Relaxed structures: MnSiN2

In MnSiN2, one Si atom in 8 was replaced by Ga or Bi. All runs used one cell of 32 atoms, in which the atoms and the lattice relaxed.

Ga substituting for Si in MnSiN2 (Pna21), 1 in 8, spin-polarized, relaxed in PBE (VASP):
32
Lattice="-5.2914 -5.0781 -0.0064 5.2837 -5.0703 0.0095 0.0059 -5.0762 6.4606" pbc="T T T"
N -0.299 -5.771 0.634
Si -0.375 -7.522 0.801
N 4.911 -5.864 0.756
Mn -2.263 -5.074 0.816
Mn 3.052 -5.044 0.826
Si -0.392 -2.524 0.839
N -2.059 -8.036 1.013
N -2.082 -3.018 1.009
N 0.57 -8.022 2.211
N 0.576 -3.023 2.236
Mn 0.389 -10.097 2.403
Si -3.035 -7.599 2.424
Si 2.265 -7.582 2.425
Mn 0.427 -5.076 2.438
N -3.001 -5.849 2.603
N 2.376 -5.839 2.634
N -2.364 -8.385 3.84
N 2.913 -8.382 3.838
Mn -0.422 -12.662 4.036
Si -2.228 -10.137 4.039
Si 2.986 -10.138 4.009
Mn -0.42 -7.614 4.034
N -0.647 -5.598 4.1
N -0.525 -10.569 4.222
N -3.055 -10.67 5.47
N 2.074 -10.572 5.466
Ga 0.386 -5.048 5.646
Si 0.383 -10.097 5.664
Mn -3.033 -7.585 5.654
Mn 2.271 -7.616 5.657
N 0.307 -13.263 5.818
N 0.292 -8.344 5.858

Bi substituting for Si in MnSiN2 (Pna21), 1 in 8, spin-polarized, relaxed in PBE (VASP):
32
Lattice="-5.3396 -5.2157 -0.0598 5.326 -5.2016 0.0356 0.0505 -5.193 6.4608" pbc="T T T"
N -0.32 -5.858 0.651
Si -0.375 -7.618 0.837
Mn -2.286 -5.181 0.822
Mn 3.054 -5.149 0.88
Si -0.4 -2.663 0.88
N -2.038 -8.241 1.011
N 4.862 -6.122 0.971
N -2.104 -3.121 0.983
N 0.592 -8.205 2.199
N 0.594 -3.137 2.262
Mn 0.416 -10.3 2.35
Si -3.072 -7.828 2.402
Si 2.294 -7.786 2.426
Mn 0.506 -5.189 2.386
N -3.114 -6.053 2.55
N 2.422 -6.029 2.673
N -2.42 -8.661 3.828
N 2.96 -8.644 3.808
N -0.763 -5.878 3.798
Si 2.963 -10.416 3.93
Mn -0.462 -12.89 3.991
Si -2.167 -10.417 3.982
Mn -0.454 -7.876 4.045
N -0.453 -10.762 4.179
N -2.833 -11.117 5.448
N 2.141 -10.791 5.462
Mn -2.953 -7.663 5.637
Bi 0.409 -5.122 5.591
Si 0.432 -10.326 5.66
Mn 2.39 -7.893 5.672
N 0.414 -13.271 5.796
N 0.356 -8.557 5.877
